Relaxed structures: Be3MnAu3Hg

Biaxial strain was applied to Be3MnAu3Hg in the (0001) plane. Positive strain is tensile. Indices refer to the conventional cell of the ordered crystal (R3). The atoms and the rest of the lattice relaxed, so that the only stress is the imposed one.

Be3MnAu3Hg (R3), -1.5% biaxial strain in the (0001) plane, spin-polarized, relaxed in PBEsol (VASP):
{"group": "R3", "cell": {"a": 6.975, "c": 7.879}, "sites": [["Au", "9b", 0.1038, 0.6892, 0.5863], ["Be", "9b", 0.0083, 0.3549, 0.7724], ["Hg", "3a", 0, 0, 0.2879], ["Mn", "3a", 0, 0, 0.6361]]}

Be3MnAu3Hg (R3), +1.5% biaxial strain in the (0001) plane, spin-polarized, relaxed in PBEsol (VASP):
{"group": "R3", "cell": {"a": 7.187, "c": 7.612}, "sites": [["Au", "9b", 0.1055, 0.6902, 0.5934], ["Be", "9b", 0.0015, 0.342, 0.7698], ["Hg", "3a", 0, 0, 0.2766], ["Mn", "3a", 0, 0, 0.6336]]}

Be3MnAu3Hg (R3), +3% biaxial strain in the (0001) plane, spin-polarized, relaxed in PBEsol (VASP):
{"group": "R3", "cell": {"a": 7.294, "c": 15.031}, "sites": [["Au", "9b", 0.0254, 0.2518, 0.964], ["Au", "9b", 0.0255, 0.2518, 0.464], ["Be", "9b", 0.006, 0.6715, 0.7179], ["Be", "9b", 0.0061, 0.6717, 0.218], ["Hg", "3a", 0, 0, 0.1369], ["Hg", "3a", 0, 0, 0.637], ["Mn", "3a", 0, 0, 0.317], ["Mn", "3a", 0, 0, 0.8171]]}

Be3MnAu3Hg (R3), +3% biaxial strain in the (0001) plane, other dimensions held, spin-polarized, relaxed in PBEsol (VASP):
{"group": "R3", "cell": {"a": 7.294, "c": 7.729}, "sites": [["Au", "9b", 0.1067, 0.6937, 0.5919], ["Be", "9b", 0.0035, 0.3276, 0.1035], ["Hg", "3a", 0, 0, 0.2781], ["Mn", "3a", 0, 0, 0.6357]]}
